Relaxed structures: MgF2

Biaxial strain was applied to MgF2 in the (001) plane. Positive strain is tensile. The atoms and the rest of the lattice relaxed, so that the only stress is the imposed one.

MgF2 (P42/mnm), -1.5% biaxial strain in the (001) plane, relaxed in PBE (VASP):
{"group": "P4_2/mnm", "cell": {"a": 4.614, "c": 3.114}, "sites": [["F", "4f", 0.1965, 0.8035, 0.5], ["Mg", "2a", 0, 0, 0]]}

MgF2 (P42/mnm), +1.5% biaxial strain in the (001) plane, relaxed in PBE (VASP):
{"group": "P4_2/mnm", "cell": {"a": 4.754, "c": 3.058}, "sites": [["F", "4f", 0.1963, 0.8037, 0.5], ["Mg", "2a", 0, 0, 0]]}

MgF2 (P42/mnm), +3% biaxial strain in the (001) plane, relaxed in PBE (VASP):
{"group": "P4_2/mnm", "cell": {"a": 4.824, "c": 3.034}, "sites": [["F", "4f", 0.1956, 0.8044, 0.5], ["Mg", "2a", 0, 0, 0]]}

MgF2 (P42/mnm), +3% biaxial strain in the (001) plane, other dimensions held, relaxed in PBE (VASP):
{"group": "P4_2/mnm", "cell": {"a": 4.824, "c": 3.084}, "sites": [["F", "4f", 0.1949, 0.8051, 0.5], ["Mg", "2a", 0, 0, 0]]}
